Trigonal TiMoS3Te from first principles

This crystal was derived from ZrMoS3Te (P3m1; itself made from MoS2 by substitution) by replacing Zr by Ti.

Method
The geometry is from PBE+D3(BJ) (GPAW, 550 eV cutoff) under symmetry constraints. Single-point runs followed with r2SCAN+rVV10 (VASP).

Computing times, on virtual CPUs of a shared server
Method | k-points | One run
PBE+D3(BJ) (GPAW) | 13×13×3 | 3.2 min on 4 CPUs
r2SCAN+rVV10 (VASP) | 13×13×3 | not given
One run is the wall time to compute the 6-atom cell from scratch, at fixed geometry with those k-points, plus any analysis of its bands, orbitals and charges, which differs between methods.

The density of states is a broadened average over interpolated bands, and can be 20% or more from the value at the Fermi level itself. The formation energy's elemental references include the S8 molecule. The spins were started parallel, and another order may lie lower.

Structure
Trigonal, P3m1 (No. 156), with a = 3.253 Å, c = 12.558 Å
S 1c (2/3, 1/3, 0.6189), 1b (1/3, 2/3, 0.3902), 1c (2/3, 1/3, 0.8631)
Ti 1c (2/3, 1/3, 0.2768)
Mo 1b (1/3, 2/3, 0.7410)
Te 1b (1/3, 2/3, 0.1100)

Properties
Formation energy (eV/atom): PBE+D3(BJ) gives −0.937
Spin moment per atom (μB): PBE+D3(BJ) gives 0.05, r2SCAN+rVV10 gives 0.12
Volume per atom (Å³): PBE+D3(BJ) gives 19.18
Density of states at E_F (states/eV per atom): PBE+D3(BJ) gives 0.63, r2SCAN+rVV10 gives 0.48

It has no band gap in PBE+D3(BJ), and the states at the Fermi level are mainly Ti d and Te p.